SrLuNi4O7 (Cmc21)

The starting structure is that of BaLuCo4O7 (P63mc), with Co replaced by Ni, and Ba replaced by Sr.

Method
VASP relaxed the atoms and the lattice in PBE+U, with PBE PAW potentials (O, Ni_pv, Sr_sv, Lu_3), a 520 eV cutoff, Gaussian smearing of 0.05 eV, U = 6.2 eV on Ni d and 4×4×2 k-points along the computed cell's own vectors. r2SCAN was run once at that geometry, with no U, from the same starting spins. The spins are collinear and spin–orbit coupling is left out, so no moment has an orbital part. An atom's moment is the part within a sphere round it, so the atoms' moments needn't add up to the cell's. In a test, such moments on V to Ni lay typically 0.2 to 0.4 μB from measured ordered moments. In a test, a search of spin orders like the one below ended with antiparallel spins for three in four known antiferromagnets, and with parallel ones for seven in eight ferromagnets.

Computing times, on virtual CPUs of a shared server
Method | k-points | Work | Runs | Total CPU time
PBE+U (VASP) | 4×4×2 | 1 cell of 26 atoms, relaxed | 29 | 57 h
r2SCAN (VASP) | 4×4×2 | 1 cell of 26 atoms, fixed geometry | 1 | 2.3 h
A total includes any relaxation, mostly from another method's geometry, and further runs for band edges, spin states, other properties or references, whose cells and meshes can differ.

A machine-learned potential finds that the relaxed structure, once disturbed, distorts and gains about 27 meV per atom or more. With the Lu_3 pseudopotential, Lu's bonds to O and F come out up to about 1% shorter than in all-electron runs with the same functional, and volumes up to 4% smaller. The PBE+U formation energy is against the pure elements, each relaxed by the same method but with no U on Ni. It includes the fitted corrections of Wang et al. (2021) that the Materials Project uses: −0.687 eV for each O and −2.541 eV for each Ni. In a test on known compounds, such values lay typically 0.05 eV per atom from measured enthalpies, and over 0.18 in one case of ten. It doesn't show whether the crystal is stable against other compounds.

Structure
The crystal is orthorhombic, Cmc21 (No. 36), with a = 6.234 Å, b = 10.594 Å, c = 10.344 Å. These and the sites are of the conventional cell, and the computed one has 26 atoms.

Element | Site | Position | Spin moment in PBE+U (μB) | Spin moment in r2SCAN (μB)
O | 8b | 0.2647, 0.0505, 0.4827 | 0.02 | 0.04
O | 4a | 0, 0.1913, 0.0313 | 0.21 | 0.25
O | 4a | 0, 0.0145, 0.2428 | 0.11 | 0.09
O | 8b | 0.2316, 0.2769, 0.2842 | 0.16 | 0.15
O | 4a | 0, 0.5409, 0.2108 | −0.08 | −0.16
Ni | 8b | 0.2417, 0.4288, 0.1700 | −1.75 | −1.55
Ni | 4a | 0, 0.1887, 0.2100 | 2.05 | 1.82
Ni | 4a | 0, 0.0293, 0.9288 | 1.78 | 1.67
Sr | 4a | 0, 0.3535, 0.4906 | 0.00 | 0.00
Lu | 4a | 0, 0.6628, 0.3748 | 0.02 | 0.01

Results
Property | Method and value
Net spin moment of the 26-atom cell | PBE+U gives 2.00 μB, r2SCAN gives 2.01 μB
Formation energy | PBE+U gives −1.904 eV/atom
Volume | PBE+U gives 13.14 Å³ per atom

In PBE+U the state given has antiparallel spins that don't cancel, and a gap at the computed k-points. Its spins started with sizes of 3 μB on Ni. The crystal was first relaxed from a start with parallel spins, and two other patterns of signs were then tried at that geometry. The lower lay 6 meV per atom of Ni below the first state, so it was relaxed in its turn and is the one given. The first had parallel spins, with a net moment of 18.00 μB for this cell. So small a difference leaves the true order open. The relaxation kept the symmetry of the atoms and their starting spins. Any distortions of under 0.02 Å were then averaged out. The crystal started in the space group P63mc and ended in Cmc21. That change may belong to this one state at 0 K, and need not be seen in a sample.